Relaxed structures: Mg4CuGa

In Mg4CuGa, one Mg atom in 16 was replaced by Ag, Cd or In. All runs used one cell of 24 atoms, in which the atoms and the lattice relaxed.

Mg4CuGa (I422), relaxed in PBEsol:
{"group": "I422", "cell": {"a": 6.619, "c": 5.136}, "sites": [["Cu", "2a", 0, 0, 0], ["Ga", "2b", 0, 0, 0.5], ["Mg", "8j", 0.1618, 0.3382, 0.75]]}

Mg4CuGa (I422), relaxed in r2SCAN+SOC:
{"group": "I422", "cell": {"a": 6.61, "c": 5.182}, "sites": [["Cu", "2a", 0, 0, 0], ["Ga", "2b", 0, 0, 0.5], ["Mg", "8j", 0.1631, 0.3369, 0.75]]}

Ag substituting for Mg in Mg4CuGa (I422), 1 in 16, relaxed in r2SCAN:
24
Lattice="-0.0005 6.5965 5.1074 6.5965 -0.0005 -5.1074 -0.0162 6.6122 -5.128" pbc="T T T"
Mg 5.542 4.388 -6.39
Mg 4.324 7.677 -6.425
Ga 3.315 3.306 -5.111
Cu 6.553 6.63 -5.116
Ga 3.259 9.909 -5.097
Mg 2.215 7.663 -3.851
Mg 5.628 2.334 -3.833
Mg 1.069 4.387 -3.843
Mg 4.345 5.533 -3.836
Mg 5.517 8.835 -3.843
Mg 4.359 12.145 -3.848
Ga -0.013 6.633 -2.576
Ga 6.591 6.577 -2.59
Cu 3.312 9.872 -2.571
Cu 3.291 3.318 -2.542
Mg 2.186 12.073 -1.378
Mg 1.068 2.231 -1.281
Mg 5.525 4.37 -1.278
Mg 4.359 7.642 -1.262
Mg 1.07 8.86 -1.297
Mg 2.159 5.504 -1.202
Ag 1.038 4.341 1.274
Mg 2.23 7.678 1.269
Cu 0.016 6.593 5.091

Ag substituting for Mg in Mg4CuGa (I422), 1 in 16, relaxed in PBEsol:
24
Lattice="-0.0057 6.6188 5.0301 6.6188 -0.0057 -5.0301 -0.0245 6.6376 -5.0543" pbc="T T T"
Ga 6.597 6.653 -7.571
Mg 5.578 4.389 -6.286
Mg 4.315 7.689 -6.331
Ga 3.323 3.314 -5.035
Cu 6.569 6.652 -5.044
Ga 3.256 9.946 -5.022
Mg 5.654 2.346 -3.776
Mg 1.058 4.394 -3.788
Mg 4.339 5.563 -3.779
Mg 2.227 7.675 -3.797
Mg 5.539 8.875 -3.788
Mg 4.348 12.197 -3.792
Cu 3.299 3.326 -2.503
Cu 3.317 9.904 -2.532
Mg 2.19 12.119 -1.369
Mg 1.056 2.256 -1.26
Mg 5.558 4.367 -1.261
Mg 1.053 8.914 -1.289
Mg 2.164 5.531 -1.176
Mg 4.353 7.65 -1.244
Mg 2.242 7.689 1.247
Ag 1.028 4.345 1.254
Ga -0.008 6.597 2.477
Cu 0.009 6.616 5.012

Ag substituting for Mg in Mg4CuGa (I422), 1 in 16, relaxed in r2SCAN+SOC:
24
Lattice="-0.0008 6.5963 5.1069 6.5963 -0.0008 -5.1069 -0.0164 6.6119 -5.1274" pbc="T T T"
Mg 5.542 4.387 -6.389
Mg 4.324 7.676 -6.425
Ga 3.314 3.305 -5.11
Cu 6.553 6.629 -5.115
Ga 3.259 9.908 -5.096
Mg 2.215 7.663 -3.85
Mg 5.629 2.334 -3.833
Mg 1.069 4.387 -3.843
Mg 4.345 5.533 -3.835
Mg 5.516 8.834 -3.843
Mg 4.359 12.144 -3.848
Ga -0.013 6.632 -2.576
Ga 6.59 6.577 -2.59
Cu 3.311 9.871 -2.571
Cu 3.291 3.318 -2.542
Mg 2.185 12.073 -1.378
Mg 1.068 2.231 -1.281
Mg 5.525 4.369 -1.278
Mg 4.358 7.642 -1.261
Mg 1.069 8.86 -1.297
Mg 2.158 5.504 -1.202
Ag 1.039 4.341 1.274
Mg 2.23 7.677 1.269
Cu 0.016 6.593 5.09

Cd substituting for Mg in Mg4CuGa (I422), 1 in 16, relaxed in r2SCAN:
24
Lattice="0.0003 6.6556 5.0946 6.6556 0.0003 -5.0946 -0.0005 6.6564 -5.0957" pbc="T T T"
Mg 5.591 4.411 -6.366
Mg 4.39 7.708 -6.376
Ga 3.336 3.339 -5.095
Cu 6.644 6.674 -5.086
Ga 3.352 9.977 -5.095
Mg 5.596 2.269 -3.821
Mg 1.083 4.411 -3.822
Mg 4.387 5.59 -3.818
Mg 2.262 7.715 -3.826
Mg 5.592 8.92 -3.822
Mg 4.415 12.249 -3.826
Cu 3.346 9.973 -2.557
Cu 3.331 3.341 -2.537
Ga 0.01 6.665 -2.549
Ga 6.649 6.681 -2.549
Mg 1.083 2.266 -1.27
Mg 5.594 4.411 -1.277
Mg 4.379 7.718 -1.267
Mg 1.082 8.919 -1.277
Mg 2.239 12.212 -1.321
Mg 2.228 5.567 -1.228
Cu 0.013 0.003 -0.01
Cd 0.998 4.326 1.273
Mg 2.265 7.743 1.278

Cd substituting for Mg in Mg4CuGa (I422), 1 in 16, relaxed in PBEsol:
24
Lattice="-0.0028 6.6704 5.0326 6.6704 -0.0028 -5.0326 -0.0057 6.6733 -5.0365" pbc="T T T"
Mg 5.614 4.409 -6.288
Mg 4.382 7.716 -6.301
Ga 3.342 3.344 -5.034
Cu 6.655 6.687 -5.028
Ga 3.348 10.003 -5.033
Mg 5.619 2.283 -3.775
Mg 1.073 4.413 -3.777
Mg 4.382 5.612 -3.772
Mg 2.271 7.722 -3.782
Mg 5.61 8.95 -3.777
Mg 4.404 12.287 -3.782
Cu 3.337 3.347 -2.508
Ga 0.004 6.682 -2.52
Ga 6.663 6.688 -2.521
Cu 3.347 9.995 -2.526
Mg 1.073 2.283 -1.255
Mg 5.616 4.407 -1.262
Mg 4.376 7.722 -1.253
Mg 1.069 8.955 -1.266
Mg 2.245 12.246 -1.313
Mg 2.235 5.588 -1.209
Cu 0.012 0.004 -0.009
Cd 0.992 4.329 1.258
Mg 2.276 7.748 1.26

Cd substituting for Mg in Mg4CuGa (I422), 1 in 16, relaxed in r2SCAN+SOC:
24
Lattice="0.001 6.6537 5.0972 6.6537 0.001 -5.0972 0.0005 6.6542 -5.0981" pbc="T T T"
Mg 5.589 4.411 -6.37
Mg 4.39 7.707 -6.38
Ga 3.336 3.338 -5.097
Cu 6.643 6.673 -5.089
Ga 3.352 9.974 -5.097
Mg 5.596 2.27 -3.823
Mg 1.083 4.41 -3.823
Mg 4.387 5.588 -3.82
Mg 2.261 7.714 -3.827
Mg 5.591 8.918 -3.823
Mg 4.416 12.245 -3.828
Ga 0.011 6.663 -2.55
Cu 3.346 9.97 -2.558
Cu 3.331 3.341 -2.539
Ga 6.647 6.679 -2.55
Mg 1.084 2.265 -1.271
Mg 5.592 4.411 -1.278
Mg 4.38 7.717 -1.267
Mg 1.084 8.916 -1.277
Mg 2.239 12.208 -1.321
Mg 2.228 5.565 -1.228
Cu 0.013 0.004 -0.01
Cd 1 4.326 1.274
Mg 2.264 7.742 1.279

In substituting for Mg in Mg4CuGa (I422), 1 in 16, relaxed in r2SCAN:
24
Lattice="-0.0023 6.6661 5.1285 6.6661 -0.0023 -5.1285 0.0139 6.65 -5.1073" pbc="T T T"
Mg 5.59 4.408 -6.403
Mg 4.425 7.695 -6.399
Ga 3.342 3.342 -5.116
Ga 3.386 9.966 -5.128
Mg 5.58 2.242 -3.844
Mg 1.095 4.409 -3.833
Mg 4.4 5.592 -3.832
Mg 2.278 7.714 -3.834
Mg 5.602 8.916 -3.833
Mg 4.437 12.252 -3.837
Cu 3.342 3.341 -2.552
Ga 0.028 6.656 -2.55
Cu 3.347 9.992 -2.564
Ga 6.652 6.7 -2.538
Mg 1.095 2.258 -1.279
Mg 5.594 4.423 -1.28
Mg 4.381 7.739 -1.267
Mg 1.094 8.904 -1.264
Mg 2.259 12.233 -1.297
Mg 2.253 5.576 -1.241
Cu 0.013 0.006 -0.007
Cu 0.012 6.663 0.026
In 0.992 4.322 1.285
Mg 2.272 7.753 1.3

In substituting for Mg in Mg4CuGa (I422), 1 in 16, relaxed in PBEsol:
24
Lattice="-0.0109 6.6779 5.0804 6.6779 -0.0109 -5.0804 0.0077 6.6594 -5.0563" pbc="T T T"
Mg 5.606 4.398 -6.341
Mg 4.414 7.695 -6.335
Ga 3.346 3.34 -5.068
Ga 3.381 9.979 -5.073
Mg 5.594 2.245 -3.807
Mg 1.088 4.409 -3.795
Mg 4.394 5.604 -3.795
Mg 2.282 7.715 -3.795
Mg 5.611 8.932 -3.795
Mg 4.418 12.276 -3.798
Cu 3.346 3.341 -2.53
Ga 0.019 6.667 -2.522
Ga 6.658 6.702 -2.517
Cu 3.342 10.001 -2.535
Mg 1.087 2.272 -1.267
Mg 5.61 4.416 -1.267
Mg 4.374 7.736 -1.255
Mg 2.254 12.254 -1.285
Mg 2.255 5.587 -1.225
Mg 1.077 8.927 -1.25
Cu 0.012 0.008 -0.004
Cu 0.002 6.674 0.025
In 0.983 4.323 1.273
Mg 2.276 7.75 1.288

In substituting for Mg in Mg4CuGa (I422), 1 in 16, relaxed in r2SCAN+SOC:
24
Lattice="-0.0028 6.6659 5.1277 6.6659 -0.0028 -5.1277 0.0138 6.6494 -5.1059" pbc="T T T"
Mg 5.589 4.406 -6.401
Mg 4.425 7.694 -6.398
Ga 3.341 3.342 -5.115
Ga 3.386 9.965 -5.127
Mg 5.58 2.242 -3.843
Mg 1.095 4.408 -3.832
Mg 4.4 5.592 -3.831
Mg 2.278 7.713 -3.833
Mg 5.601 8.915 -3.832
Mg 4.436 12.251 -3.836
Cu 3.341 3.341 -2.552
Cu 3.345 9.991 -2.564
Ga 0.028 6.655 -2.549
Ga 6.651 6.7 -2.538
Mg 1.095 2.258 -1.278
Mg 5.594 4.423 -1.28
Mg 4.381 7.739 -1.267
Mg 1.093 8.903 -1.263
Mg 2.259 12.232 -1.296
Mg 2.253 5.575 -1.24
Cu 0.014 0.006 -0.007
Cu 0.011 6.662 0.027
In 0.992 4.322 1.285
Mg 2.272 7.753 1.3
